Relaxed structures from a DFT study of interstitial C in LiNbO3 (R3c)

They can include metastable forms and reference structures, such as a clean host or a free molecule. Learned potentials proposed many of the starting structures, and made any amorphous part.

A periodic cell (CLi38Nb38O114, charge +3, atomic moments summing to 0.9 μB), relaxed in r2SCAN:
191
Lattice="7.7065 10.3818 4.6279 12.8441 -1.4831 -4.6279 -5.1376 11.8649 -4.6279" pbc="T T T"
O 5.988 10.353 -7.8
O 8.559 11.657 -7.723
O 8.435 8.944 -7.645
Li 10.309 8.881 -6.923
Li 7.728 13.345 -6.923
Li 5.146 8.909 -6.6
Nb 7.754 10.385 -6.252
Nb 10.276 14.842 -6.261
Nb 10.32 5.927 -6.213
Nb 2.563 10.424 -6.249
O 6.816 5.785 -5.396
O 4.467 7.479 -5.377
O 9.64 7.491 -5.368
O 1.608 9.021 -5.396
O 6.725 9.032 -5.374
O 11.884 9.038 -5.362
O -0.871 10.206 -5.367
O 4.25 10.212 -5.375
O 9.383 10.228 -5.35
O 7.017 11.916 -5.398
O 12.174 11.944 -5.355
O 4.123 13.506 -5.368
O 9.28 13.468 -5.366
O 11.94 14.645 -5.376
O 12.151 3.014 -5.344
O 9.298 4.593 -5.341
O 11.991 5.757 -5.342
O 1.885 11.912 -5.347
O 6.803 14.662 -5.339
O 9.569 16.357 -5.309
O 11.868 17.851 -5.326
Li 12.87 16.242 -4.691
Li 10.284 3.04 -4.606
Li 2.579 7.4 -4.639
Li 7.735 7.432 -4.645
Li 12.889 7.418 -4.602
Li 0.003 11.876 -4.627
Li 5.134 11.889 -4.641
Li 10.29 11.878 -4.645
Li 7.659 16.288 -4.601
Nb 12.853 19.287 -4.619
Nb 5.148 8.906 -3.951
Nb 10.243 0.127 -3.923
Nb 7.698 4.449 -3.939
Nb 12.86 4.452 -3.902
Nb 0.009 8.923 -3.943
Nb 10.318 8.885 -3.915
Nb 7.736 13.344 -3.945
Nb -2.574 13.358 -3.945
Nb 2.579 13.392 -3.915
Nb 12.866 13.366 -3.943
Nb 10.201 17.71 -3.924
Nb 15.546 17.777 -3.925
O 13.686 17.835 -3.172
O 11.179 19.294 -3.172
O 3.558 3.078 -3.051
O 3.239 5.979 -3.068
O 8.386 6.007 -3.061
O 1.015 7.55 -3.058
O 8.637 8.717 -3.07
O 3.567 12.023 -3.069
O 13.858 12.01 -3.057
O 6.039 13.16 -3.06
O -1.899 14.892 -3.056
O 13.531 14.955 -3.093
O 8.604 -0.13 -3.016
O 5.837 1.526 -3.025
O 11.001 1.561 -2.999
O 8.707 3.117 -3.047
O 13.837 3.068 -3.046
O 6.025 4.283 -3.044
O 11.175 4.286 -3.033
O 13.581 5.968 -3.024
O 11.328 7.539 -3.045
O 6.123 7.578 -3.009
O -1.65 8.711 -3.049
O 3.507 8.725 -3.011
O 13.867 8.665 -3.035
O 5.813 10.417 -3.011
O 10.991 10.442 -3.047
O 0.703 10.453 -3.045
O 16.148 10.456 -3.026
O -1.583 11.992 -3.032
O 8.711 11.981 -3.042
O 0.893 13.195 -3.047
O 11.188 13.187 -3.034
O 16.296 13.192 -3.046
O 3.239 14.942 -3.045
O 8.376 14.89 -3.049
O 6.132 16.441 -3.031
O 11.245 16.417 -3.018
O 16.409 16.404 -3.001
O 0.999 16.571 -3.036
O 3.472 17.68 -3.019
O 8.583 17.651 -2.996
Li 5.122 5.959 -2.396
Li 2.605 10.398 -2.393
Li 7.711 10.357 -2.4
Li 7.722 1.523 -2.289
Li 0.002 5.917 -2.307
Li 10.309 5.946 -2.31
Li 15.578 6.024 -2.281
Li 12.889 10.355 -2.322
Li 10.254 14.827 -2.301
Li 15.41 14.837 -2.296
Li 0.021 14.879 -2.318
Li 5.13 14.853 -2.312
Li 7.721 19.302 -2.298
Nb 5.144 2.929 -1.65
Nb -0.031 11.894 -1.651
Nb -0.048 2.959 -1.606
Nb 10.276 3.012 -1.585
Nb 2.51 7.398 -1.627
Nb 7.774 7.378 -1.628
Nb 12.893 7.378 -1.605
Nb 5.161 11.945 -1.63
Nb 10.326 11.893 -1.649
Nb 15.426 11.888 -1.628
Nb 7.686 16.294 -1.586
Nb 12.831 16.293 -1.624
Nb 2.595 16.376 -1.603
Nb 5.154 20.76 -1.634
Li 5.15 8.906 -1.134
O 1.914 0.051 -0.753
O 4.249 7.216 -0.815
O 7.059 8.973 -0.812
O 4.132 10.529 -0.816
O 4.134 1.604 -0.726
O 1.649 2.752 -0.748
O 6.795 2.808 -0.731
O 4.42 4.486 -0.705
O 9.586 4.546 -0.715
O 1.57 6.017 -0.737
O 11.889 6.048 -0.712
O 6.738 6.103 -0.69
O 14.579 7.214 -0.731
O 9.442 7.253 -0.741
O 1.923 8.934 -0.696
O 12.225 8.95 -0.745
O 17.24 8.996 -0.698
O 9.331 10.486 -0.707
O 14.436 10.535 -0.748
O 19.521 10.482 -0.73
O 1.684 11.736 -0.708
O 6.78 11.685 -0.691
O 11.979 11.68 -0.726
O 17.094 11.734 -0.682
O 9.603 13.384 -0.735
O 14.735 13.431 -0.743
O 4.431 13.45 -0.738
O 6.703 14.931 -0.714
O 1.566 15.01 -0.747
O 11.879 14.963 -0.72
O 9.379 16.104 -0.738
O 4.25 16.167 -0.713
O 7.04 17.845 -0.713
O 1.895 17.917 -0.729
O 4.189 19.392 -0.684
O 1.746 20.635 -0.698
Li 15.346 8.929 -0.06
Li 2.501 4.405 -0.016
Li 7.698 4.484 0.025
Li 10.371 8.866 -0.023
Li 7.701 13.321 0.019
Li 2.572 13.445 -0.019
Li 12.847 13.353 0.001
Li 5.202 17.771 0.025
Nb 5.041 5.863 0.573
Nb 7.836 10.331 0.573
Nb 2.572 10.521 0.573
Nb 10.28 5.948 0.725
Nb 12.857 10.375 0.683
Nb 5.141 14.83 0.725
Nb 10.249 14.821 0.711
O 5.704 7.74 1.458
C 5.148 8.908 1.459
O 3.855 9.009 1.453
O 13.903 9.003 1.533
O 5.879 9.976 1.455
O 3.436 5.796 1.611
O 10.993 7.49 1.577
O 8.689 8.981 1.608
O 11.188 10.192 1.567
O 8.291 11.861 1.589
O 6.09 13.449 1.607
O 8.58 14.62 1.581
O 5.836 16.372 1.596
Li 5.145 11.695 2.348
Li 10.245 11.86 2.313
Li 7.561 7.517 2.352
Li 7.774 10.441 4.557

A periodic cell (CLi38Nb38O114, charge +4), relaxed in r2SCAN:
191
Lattice="7.7065 10.3818 4.6279 12.8441 -1.4831 -4.6279 -5.1376 11.8649 -4.6279" pbc="T T T"
Li 7.731 10.377 -9.232
O 8.394 8.967 -7.657
O 6.14 10.474 -7.651
O 8.587 11.702 -7.677
Li 10.207 8.833 -6.935
Li 5.158 8.873 -6.916
Li 7.657 13.335 -6.913
Nb 10.142 14.853 -6.315
Nb 10.255 5.909 -6.236
Nb 2.596 10.366 -6.248
Nb 7.725 10.382 -6.208
O 12.157 3.026 -5.357
O 11.96 5.735 -5.362
O 4.471 7.47 -5.352
O 9.62 7.474 -5.355
O 9.409 10.202 -5.359
O 1.882 11.929 -5.381
O 12.112 11.965 -5.409
O 4.164 13.452 -5.353
O 6.82 14.649 -5.351
O 11.934 14.767 -5.377
O 9.593 16.381 -5.358
O 9.275 4.561 -5.335
O 6.827 5.753 -5.338
O 1.582 9.049 -5.337
O 6.724 9.027 -5.334
O 11.893 9.051 -5.349
O -0.883 10.213 -5.322
O 4.247 10.213 -5.332
O 7.042 11.927 -5.348
O 9.298 13.48 -5.344
O 11.864 17.951 -5.334
Li 0.01 11.879 -4.763
Li 2.565 7.424 -4.69
Li 12.75 7.416 -4.663
Li 10.298 2.985 -4.566
Li 7.72 7.427 -4.613
Li 5.173 11.85 -4.619
Li 10.253 11.862 -4.591
Li 7.707 16.314 -4.58
Li 12.856 16.442 -4.615
Nb 12.725 13.563 -4.14
Nb 12.823 4.5 -3.953
Nb 2.593 13.341 -4.037
Nb -2.67 13.468 -4.019
Nb 10.306 -0.03 -3.881
Nb 7.719 4.498 -3.871
Nb 0.006 8.913 -3.895
Nb 5.157 8.878 -3.919
Nb 10.281 8.889 -3.916
C 14.661 11.007 -3.892
Nb 7.707 13.354 -3.899
Nb 10.277 17.803 -3.892
Nb 15.433 17.804 -3.896
O 15.707 10.569 -3.258
O 13.902 11.828 -3.263
O 8.609 -0.176 -3.057
O 13.824 3.073 -3.061
O 3.289 5.954 -3.058
O 1.005 7.529 -3.058
O 11.301 7.538 -3.056
O 3.468 8.693 -3.053
O 13.78 8.709 -3.07
O -1.665 11.97 -3.075
O 11.23 13.151 -3.063
O 1.001 16.461 -3.063
O 10.96 1.532 -3.036
O 5.827 1.55 -3.031
O 3.565 3.085 -3.044
O 8.705 3.097 -3.035
O 6.042 4.287 -3.016
O 11.182 4.272 -3.031
O 8.424 6.017 -3.015
O 13.563 5.982 -3.05
O 6.154 7.541 -3.034
O -1.661 8.713 -3.023
O 8.616 8.733 -3.034
O 5.784 10.441 -3.011
O 10.975 10.439 -3.039
O 0.702 10.451 -2.962
O 3.508 12.023 -2.971
O 8.719 11.994 -3.043
O 0.953 13.133 -2.979
O 6.023 13.15 -3.025
O 16.287 13.163 -2.955
O 3.211 14.814 -2.968
O 13.559 14.84 -3.033
O -1.879 14.885 -3.04
O 8.389 14.89 -3.03
O 6.14 16.437 -3.029
O 11.289 16.431 -3.048
O 16.419 16.431 -3.027
O 3.468 17.604 -3.043
O 8.612 17.62 -3.021
O 13.754 17.598 -3.035
O 10.982 19.34 -3.022
Li 2.605 10.334 -2.574
Li 0.046 14.851 -2.476
Li 7.712 1.483 -2.359
Li -0.026 5.94 -2.347
Li 5.203 5.924 -2.306
Li 10.298 5.956 -2.283
Li 7.71 10.384 -2.304
Li 5.145 14.834 -2.308
Li 10.276 14.838 -2.32
Li 15.406 14.861 -2.309
Li 7.725 19.282 -2.29
Li 15.426 5.869 -2.211
Li 12.769 10.268 -2.185
Nb -0.273 11.927 -1.802
Nb 2.631 7.252 -1.737
Nb -0.061 2.989 -1.644
Nb 5.126 2.986 -1.607
Nb 10.288 2.987 -1.602
Nb 7.731 7.434 -1.584
Nb 12.868 7.409 -1.602
Nb 18.034 7.415 -1.574
Nb 10.305 11.832 -1.625
Nb 5.161 11.862 -1.605
Nb 7.694 16.314 -1.575
Nb 12.856 16.304 -1.59
Nb 2.57 16.391 -1.626
Nb 5.153 20.763 -1.586
Nb 15.476 11.974 -1.461
Li 2.629 13.514 -1.392
O 1.804 8.909 -0.806
O 17.306 9.006 -0.796
O 14.447 10.539 -0.769
O 1.543 14.978 -0.788
O 1.896 0.077 -0.74
O 4.155 1.621 -0.704
O 1.674 2.827 -0.744
O 6.81 2.809 -0.712
O 4.455 4.529 -0.735
O 9.596 4.5 -0.708
O 1.58 6.042 -0.744
O 6.705 6.088 -0.724
O 11.862 6.053 -0.723
O 9.402 7.245 -0.708
O 14.535 7.228 -0.722
O 4.231 7.275 -0.725
O 7.047 8.988 -0.735
O 12.19 8.959 -0.74
O 4.073 10.535 -0.658
O 9.297 10.517 -0.711
O 19.573 10.503 -0.726
O 6.799 11.69 -0.709
O 11.98 11.68 -0.749
O 17.138 11.716 -0.706
O 4.444 13.41 -0.745
O 9.602 13.405 -0.748
O 14.664 13.432 -0.677
O 11.858 14.945 -0.73
O 6.695 14.958 -0.703
O 4.214 16.132 -0.7
O 9.389 16.135 -0.72
O 1.872 17.892 -0.723
O 7.037 17.865 -0.705
O 4.154 19.406 -0.713
O 1.703 20.609 -0.696
O 1.605 12.006 -0.435
Li 2.591 4.493 -0.023
Li 7.691 4.489 0
Li 5.233 8.902 -0.005
Li 10.307 8.907 0.011
Li 15.425 8.912 -0.027
Li 7.689 13.347 -0.013
Li 12.817 13.354 0.033
Li 5.157 17.796 0.017
Nb 2.549 9.97 0.548
Nb 10.242 14.759 0.647
Nb 10.308 5.942 0.715
Nb 5.133 5.961 0.711
Nb 7.729 10.374 0.724
Nb 12.864 10.386 0.723
Nb 5.077 14.827 0.707
O 3.453 5.756 1.571
O 5.836 7.484 1.606
O 10.97 7.472 1.612
O 3.557 8.887 1.606
O 8.711 9.023 1.606
O 13.859 9.019 1.57
O 6.018 10.183 1.564
O 11.193 10.198 1.593
O 8.387 11.931 1.586
O 6.1 13.453 1.594
O 8.594 14.654 1.574
O 5.796 16.35 1.592
Li 7.734 7.431 2.317
Li 10.277 11.845 2.275
Li 5.3 11.808 2.404

A periodic cell (CLi16Nb16O48, charge +4), relaxed in r2SCAN:
81
Lattice="-5.1376 -8.8986 0 -10.2753 0 0 -5.1376 -2.9662 -9.2559" pbc="T T T"
Li -12.937 -7.466 -9.235
Li -15.369 -3.009 -9.164
Li -17.71 -7.462 -8.893
Nb -12.861 -10.406 -8.492
Nb -10.368 -5.969 -8.467
Nb -15.391 -5.923 -8.505
Nb -17.926 -10.493 -8.437
O -14.6 -10.555 -7.668
O -9.387 -10.533 -7.692
O -9.59 -4.418 -7.716
O -14.745 -4.349 -7.659
O -17.324 -8.873 -7.636
O -12.207 -8.867 -7.632
O -14.394 -7.278 -7.609
O -9.286 -7.275 -7.618
O -11.982 -6.084 -7.574
O -6.778 -6.148 -7.61
O -6.747 -2.854 -7.595
O -11.894 -2.939 -7.55
Li -15.451 -8.83 -6.964
Li -12.943 -4.478 -6.968
Li -7.713 -4.518 -7.015
Li -10.288 -8.92 -6.931
Nb -10.196 -2.885 -6.278
Nb -12.85 -7.417 -6.184
Nb -7.727 -7.434 -6.169
Nb -5.156 -2.975 -6.205
O -11.123 -4.399 -5.36
O -8.552 -3.121 -5.356
O -16.064 -10.376 -5.279
O -10.94 -10.326 -5.323
O -13.822 -8.809 -5.281
O -8.692 -8.798 -5.3
O -16.295 -7.644 -5.327
O -11.176 -7.614 -5.338
O -13.536 -5.888 -5.258
O -8.364 -5.867 -5.318
O -6.083 -4.317 -5.256
O -13.718 -3.196 -5.343
Li -15.452 -5.969 -4.809
Li -17.993 -10.403 -4.697
Li -10.193 -6.039 -4.591
Li -7.637 -1.462 -4.564
Nb -12.558 -4.404 -4.125
Nb -7.791 -4.361 -3.959
Nb -15.305 -8.859 -3.926
Nb -10.281 -8.914 -3.911
O -12.099 -2.877 -3.092
O -11.948 -9.114 -3.012
O -6.795 -8.989 -2.997
O -14.717 -7.284 -2.968
O -9.664 -7.34 -3.032
O -11.867 -5.77 -3.004
O -6.756 -5.829 -3.027
O -9.377 -4.631 -3.004
O -7.093 -2.885 -3.013
O -4.119 -1.348 -2.988
O -9.307 -1.318 -2.949
O -4.093 -4.339 -2.716
Li -12.787 -7.421 -2.361
Li -5.294 -2.748 -2.447
Li -7.892 -7.407 -2.348
Li -10.243 -2.972 -2.219
Nb -2.422 -1.327 -1.759
Nb -5.476 -6.05 -1.678
Nb -10.302 -5.944 -1.57
Nb -7.711 -1.45 -1.55
C -3.587 -4.332 -1.507
O -13.716 -5.48 -0.943
O -3.369 -3.236 -0.877
O -8.39 -8.942 -0.667
O -13.516 -8.744 -0.711
O -6.146 -7.412 -0.656
O -11.363 -7.257 -0.684
O -8.6 -6.208 -0.735
O -5.869 -4.49 -0.651
O -10.9 -4.39 -0.669
O -8.677 -2.81 -0.666
O -11.185 -1.703 -0.701
O -5.984 -1.749 -0.746
Li -5.098 -0.087 -0.095

A periodic cell (CLi16Nb16O48), relaxed in r2SCAN:
81
Lattice="-5.1376 -8.8986 0 -10.2753 0 0 -5.1376 -2.9662 -9.2559" pbc="T T T"
Li -12.822 -7.411 -9.244
Li -10.271 -2.977 -9.227
Li -10.131 -11.632 -9.127
Nb -10.202 -5.938 -8.614
Nb -17.91 -10.355 -8.543
Nb -12.799 -10.381 -8.532
Nb -15.327 -6.035 -8.35
O -14.478 -10.601 -7.666
O -9.335 -10.579 -7.655
O -14.313 -7.512 -7.686
O -9.243 -7.296 -7.67
O -11.949 -6.178 -7.686
O -9.576 -4.407 -7.666
O -11.828 -2.854 -7.663
O -6.659 -2.895 -7.707
O -17.245 -8.86 -7.621
O -12.068 -8.92 -7.618
O -6.783 -6.115 -7.584
O -14.677 -4.43 -7.624
Li -12.77 -4.474 -6.952
Li -15.356 -8.979 -6.895
Li -10.207 -8.902 -6.945
Li -7.685 -4.457 -6.934
Nb -12.798 -7.404 -6.256
Nb -7.719 -7.432 -6.217
Nb -10.247 -2.999 -6.246
Nb -5.118 -2.952 -6.219
O -16.06 -10.339 -5.403
O -10.994 -10.346 -5.363
O -8.73 -8.806 -5.392
O -16.277 -7.576 -5.375
O -13.509 -5.895 -5.352
O -13.827 -8.772 -5.345
O -11.132 -7.6 -5.336
O -8.388 -5.894 -5.331
O -11.254 -4.351 -5.349
O -6.111 -4.333 -5.341
O -8.58 -3.166 -5.342
O -13.721 -3.145 -5.337
Li -17.951 -10.343 -4.773
Li -15.39 -5.931 -4.589
Li -10.254 -5.931 -4.599
Li -7.748 -1.479 -4.61
Nb -15.403 -8.881 -3.964
Nb -10.328 -8.884 -3.936
Nb -7.665 -4.457 -3.927
Nb -12.814 -4.447 -3.911
O -6.937 -9.042 -3.292
O -4.255 -1.455 -3.101
O -9.294 -1.382 -3.091
O -11.979 -9.08 -3.039
O -14.738 -7.384 -3.015
O -9.582 -7.414 -3.017
O -11.837 -5.813 -3.019
O -6.681 -5.817 -3.05
O -9.359 -4.687 -3.039
O -4.224 -4.65 -3.046
O -12.103 -2.925 -3.016
O -7.053 -2.925 -2.997
Li -10.167 -3.04 -2.484
Li -7.687 -7.362 -2.353
Li -12.837 -7.42 -2.288
Li -5.165 -3.017 -2.291
Nb -2.688 -1.348 -1.821
Nb -10.243 -5.932 -1.58
Nb -5.113 -5.925 -1.595
Nb -7.759 -1.473 -1.582
O -11.001 -0.934 -1.152
O -3.734 -2.839 -0.798
O -13.515 -8.796 -0.725
O -8.412 -8.842 -0.737
O -11.247 -7.318 -0.719
O -6.124 -7.272 -0.721
O -13.721 -6.084 -0.699
O -8.564 -6.132 -0.719
O -5.865 -4.415 -0.738
O -8.789 -2.813 -0.7
O -6.126 -1.641 -0.664
O -10.924 -4.455 -0.64
C -11.386 -1.964 -0.539
Li -2.551 -4.293 -0.111

A periodic cell (CLi16Nb16O48, charge +4), relaxed in HSE06:
81
Lattice="-5.1376 -8.8986 0 -10.2753 0 0 -5.1376 -2.9662 -9.2559" pbc="T T T"
Li -10.196 -3.009 -9.255
Nb -17.833 -10.345 -8.631
Nb -15.474 -6.044 -8.618
Nb -12.819 -10.387 -8.508
Nb -10.286 -5.903 -8.541
O -9.324 -10.418 -7.653
O -17.293 -8.831 -7.651
O -14.391 -7.234 -7.694
O -9.209 -7.201 -7.686
O -14.636 -4.434 -7.721
O -9.679 -4.377 -7.669
O -14.445 -10.63 -7.624
O -12.202 -8.874 -7.647
O -11.878 -6.192 -7.625
O -6.707 -6.074 -7.57
O -11.88 -2.757 -7.641
O -6.629 -2.799 -7.61
Li -7.763 -4.412 -7.179
Li -10.302 -8.697 -7.065
Li -15.334 -8.934 -6.941
Li -12.683 -4.541 -6.909
Nb -4.799 -2.977 -6.699
Nb -7.703 -7.55 -6.281
Nb -12.884 -7.426 -6.24
Nb -10.275 -2.956 -6.195
O -8.774 -8.761 -5.366
O -13.94 -8.703 -5.379
O -11.292 -4.284 -5.356
O -13.764 -3.188 -5.401
O -16.054 -10.343 -5.329
O -11.241 -7.796 -5.34
O -16.414 -7.602 -5.296
O -13.444 -5.912 -5.337
O -8.448 -5.946 -5.341
O -8.65 -3.224 -5.28
O -6.082 -3.991 -5.137
O -5.855 -1.819 -5.049
Li -10.527 -6.022 -4.785
Li -13.124 -10.233 -4.623
Li -2.578 -1.51 -4.609
Li -15.332 -5.994 -4.545
C -6.223 -2.901 -4.487
Nb -7.976 -4.748 -4.002
Nb -15.455 -8.872 -3.907
Nb -12.842 -4.43 -3.901
Nb -10.255 -8.823 -3.825
O -6.823 -2.951 -3.352
O -9.22 -1.273 -3.051
O -11.904 -9.101 -2.994
O -6.778 -9.118 -2.998
O -14.819 -7.357 -3.029
O -9.61 -7.329 -2.993
O -11.832 -5.756 -3.034
O -6.775 -5.735 -3.037
O -4.217 -4.666 -3.044
O -12.223 -2.915 -3.031
O -4.136 -1.282 -3.004
O -9.426 -4.6 -2.923
Li -12.891 -7.345 -2.467
Li -10.28 -2.847 -2.366
Li -7.666 -7.448 -2.234
Li -5.002 -2.97 -2.147
Nb -10.276 -5.921 -1.58
Nb -5.136 -5.897 -1.59
Nb -2.579 -1.477 -1.591
Nb -7.744 -1.379 -1.547
O -8.695 -2.794 -0.809
O -8.303 -8.861 -0.68
O -11.277 -7.29 -0.713
O -6.177 -7.21 -0.737
O -13.781 -6.146 -0.72
O -8.7 -6.148 -0.668
O -10.984 -4.434 -0.651
O -5.771 -4.384 -0.725
O -3.587 -2.784 -0.718
O -11.196 -1.721 -0.722
O -6.094 -1.707 -0.734
O -13.539 -8.839 -0.645
Li -15.505 -8.882 -0.435
Li -2.69 -4.43 -0.083
Li -7.694 -4.422 -0.036

A periodic cell (CLi16Nb16O48, charge +3, net moment 1 μB), relaxed in HSE06:
81
Lattice="-5.1376 -8.8986 0 -10.2753 0 0 -5.1376 -2.9662 -9.2559" pbc="T T T"
Nb -7.721 -4.446 -9.158
Nb -17.983 -10.382 -8.634
Nb -12.878 -10.275 -8.557
Nb -10.343 -6.057 -8.581
Nb -15.297 -5.934 -8.535
O -6.861 -5.937 -7.756
O -9.384 -4.434 -7.765
O -6.844 -2.986 -7.764
O -9.323 -10.655 -7.693
O -17.401 -8.864 -7.679
O -11.815 -2.754 -7.687
O -14.473 -10.555 -7.644
O -12.147 -8.885 -7.574
O -14.421 -7.296 -7.582
O -9.315 -7.259 -7.631
O -11.935 -6.092 -7.618
O -14.734 -4.457 -7.612
Li -10.195 -8.971 -7.019
Li -15.502 -8.942 -7.047
Li -12.804 -4.358 -7.011
Li -7.704 -4.457 -6.505
Nb -12.813 -7.399 -6.324
Nb -10.213 -2.986 -6.275
Nb -7.723 -7.37 -6.244
Nb -5.176 -2.996 -6.245
Li -17.96 -10.388 -5.783
O -10.896 -10.354 -5.398
O -16.013 -10.344 -5.425
O -8.71 -8.723 -5.419
O -16.375 -7.646 -5.386
O -11.282 -4.241 -5.405
O -13.798 -3.17 -5.411
O -11.177 -7.601 -5.29
O -13.534 -5.87 -5.26
O -8.341 -5.884 -5.309
O -6.159 -4.281 -5.309
O -8.631 -3.192 -5.309
O -13.803 -8.712 -5.181
Li -5.231 -5.982 -4.636
Li -10.275 -5.814 -4.648
Li -7.611 -1.534 -4.621
Nb -15.265 -8.97 -4.065
Nb -12.965 -4.551 -4.055
Nb -10.29 -8.76 -4.035
Nb -7.712 -4.445 -3.824
O -6.999 -9.33 -3.184
O -12.319 -2.642 -3.189
C -2.586 -1.481 -3.194
O -3.87 -1.378 -3.199
O -11.791 -9.206 -3.038
O -14.943 -7.423 -2.999
O -9.63 -7.396 -3.012
O -6.752 -5.78 -2.977
O -11.826 -5.626 -3.037
O -4.216 -4.654 -3
O -9.365 -4.638 -2.991
O -7.045 -2.932 -2.981
O -9.294 -1.324 -2.997
Li -7.73 -7.611 -2.289
Li -12.85 -7.424 -2.331
Li -4.95 -2.916 -2.295
Li -10.448 -2.822 -2.281
Nb -5.163 -5.991 -1.645
Nb -10.296 -5.865 -1.607
Nb -7.656 -1.506 -1.6
O -13.448 -8.863 -0.777
O -11.301 -7.214 -0.779
O -13.8 -6.181 -0.756
O -6.177 -7.237 -0.674
O -8.658 -6.126 -0.66
O -10.918 -4.395 -0.675
O -5.782 -4.416 -0.676
O -8.699 -2.804 -0.663
O -6.053 -1.694 -0.686
O -8.396 -8.842 -0.64
O -3.558 -2.86 -0.638
O -11.154 -1.666 -0.606
Li -7.699 -4.455 -0.163
Li -15.344 -8.843 -0.119
Li -10.346 -8.839 -0.091
Li -12.855 -4.542 -0.087

A periodic cell (CLi16Nb16O48, charge +2), relaxed in HSE06:
81
Lattice="-5.1376 -8.8986 0 -10.2753 0 0 -5.1376 -2.9662 -9.2559" pbc="T T T"
Nb -17.981 -10.382 -8.596
Nb -12.883 -10.305 -8.541
Nb -10.326 -6.007 -8.538
Nb -15.326 -5.933 -8.538
O -6.863 -5.981 -7.858
O -9.454 -4.418 -7.853
O -6.808 -2.959 -7.865
O -9.35 -10.638 -7.724
O -17.377 -8.837 -7.721
O -11.81 -2.782 -7.719
O -14.476 -10.536 -7.628
O -12.188 -8.854 -7.599
O -14.416 -7.267 -7.596
O -9.332 -7.271 -7.626
O -11.929 -6.128 -7.594
O -14.725 -4.448 -7.624
Li -15.465 -8.906 -6.979
Li -10.245 -8.946 -6.974
Li -12.821 -4.399 -6.971
Li -7.707 -4.452 -6.714
Nb -7.728 -7.391 -6.281
Nb -10.243 -2.963 -6.284
Nb -5.151 -2.995 -6.277
Nb -12.847 -7.416 -6.202
O -16.024 -10.351 -5.419
O -10.884 -10.362 -5.397
O -8.714 -8.708 -5.423
O -16.381 -7.65 -5.387
O -8.334 -5.879 -5.379
O -6.161 -4.282 -5.381
O -11.281 -4.236 -5.386
O -13.799 -3.192 -5.415
O -8.631 -3.198 -5.375
O -13.851 -8.719 -5.284
O -11.216 -7.641 -5.281
O -13.466 -5.894 -5.282
Li -17.984 -10.385 -5.091
Li -5.179 -5.962 -4.653
Li -10.279 -5.878 -4.656
Li -7.66 -1.501 -4.652
Nb -15.397 -8.95 -3.962
Nb -10.235 -8.857 -3.958
Nb -12.895 -4.437 -3.957
Nb -7.706 -4.448 -3.888
O -6.887 -9.342 -3.128
O -9.63 -7.375 -3.052
O -4.214 -4.659 -3.054
O -12.346 -2.712 -3.126
O -9.273 -1.32 -3.053
O -3.876 -1.3 -3.134
O -11.809 -9.183 -3.04
O -14.886 -7.43 -3.038
O -6.726 -5.78 -3.039
O -11.84 -5.643 -3.034
O -9.351 -4.642 -3.041
O -7.045 -2.937 -3.037
C -2.567 -1.484 -2.639
Li -7.719 -7.554 -2.288
Li -12.845 -7.42 -2.338
Li -10.382 -2.878 -2.287
Li -5.014 -2.92 -2.285
Nb -10.26 -5.885 -1.607
Nb -5.189 -5.94 -1.61
Nb -7.678 -1.523 -1.608
O -13.435 -8.87 -0.774
O -11.294 -7.202 -0.773
O -13.814 -6.18 -0.766
O -8.477 -8.725 -0.685
O -6.175 -7.242 -0.733
O -8.642 -6.099 -0.677
O -10.895 -4.39 -0.723
O -5.815 -4.431 -0.682
O -3.625 -2.975 -0.682
O -8.672 -2.823 -0.686
O -11.025 -1.655 -0.684
O -6.061 -1.724 -0.723
Nb -2.572 -1.483 -0.339
Li -10.374 -8.86 -0.087
Li -15.332 -8.833 -0.091
Li -12.83 -4.552 -0.082
Li -7.711 -4.451 -0.036

A periodic cell (CLi16Nb16O48, charge +1, net moment 1 μB), relaxed in HSE06:
81
Lattice="-5.1376 -8.8986 0 -10.2753 0 0 -5.1376 -2.9662 -9.2559" pbc="T T T"
Li -12.786 -7.329 -9.206
Nb -17.96 -10.342 -8.555
Nb -12.823 -10.305 -8.508
Nb -15.432 -5.871 -8.55
Nb -10.24 -5.921 -8.523
O -14.476 -10.582 -7.692
O -9.34 -10.558 -7.702
O -17.334 -8.833 -7.659
O -6.791 -6.124 -7.686
O -14.813 -4.335 -7.701
O -11.832 -2.766 -7.705
O -12.204 -8.841 -7.573
O -14.482 -7.191 -7.63
O -9.279 -7.249 -7.638
O -11.88 -6.162 -7.621
O -9.629 -4.399 -7.647
O -6.719 -2.77 -7.622
Li -12.856 -4.461 -7.092
Li -10.231 -8.891 -6.991
Li -15.402 -8.885 -6.925
Li -7.74 -4.46 -6.949
Nb -5.232 -2.866 -6.296
Nb -7.688 -7.396 -6.234
Nb -12.966 -7.293 -6.223
Nb -10.283 -2.922 -6.242
O -13.745 -5.6 -5.533
O -16.073 -10.323 -5.37
O -10.898 -10.235 -5.388
O -13.945 -8.753 -5.361
O -8.272 -5.83 -5.381
O -11.328 -4.229 -5.403
O -8.702 -8.696 -5.315
O -16.373 -7.599 -5.319
O -6.136 -4.175 -5.322
O -8.674 -3.163 -5.318
O -13.79 -2.951 -5.342
O -10.948 -7.367 -5.108
Li -10.075 -5.6 -4.765
Li -17.892 -10.241 -4.655
Li -5.191 -5.903 -4.67
Li -12.847 -10.31 -4.64
C -12.02 -6.873 -4.502
Nb -13.064 -4.23 -4.149
Nb -15.347 -8.899 -3.933
Nb -7.67 -4.42 -3.912
Nb -10.14 -8.947 -3.817
O -11.919 -6.052 -3.494
O -6.763 -9.185 -3.064
O -9.372 -4.726 -3.092
O -11.836 -9.117 -3.048
O -14.803 -7.375 -3.003
O -6.696 -5.739 -3.035
O -4.218 -4.646 -3.042
O -12.19 -3.036 -3.02
O -7.064 -2.923 -3.004
O -4.092 -1.412 -2.997
O -9.235 -1.308 -3.022
O -9.524 -7.468 -2.87
Li -10.293 -3.005 -2.377
Li -7.578 -7.493 -2.339
Li -12.913 -7.504 -2.222
Li -5.132 -2.98 -2.22
Nb -10.146 -5.927 -1.578
Nb -5.126 -5.91 -1.595
Nb -7.69 -1.489 -1.586
Nb -2.527 -1.48 -1.588
O -11.282 -7.18 -0.778
O -10.886 -4.414 -0.792
O -8.28 -8.866 -0.707
O -13.448 -8.831 -0.748
O -6.15 -7.208 -0.7
O -13.755 -6.121 -0.748
O -5.757 -4.392 -0.716
O -8.668 -2.78 -0.682
O -3.546 -2.787 -0.692
O -11.153 -1.694 -0.744
O -6.054 -1.693 -0.698
O -8.596 -6.057 -0.634
Li -15.361 -8.877 -0.076
Li -12.807 -4.428 -0.059
Li -10.241 -8.887 -0.025
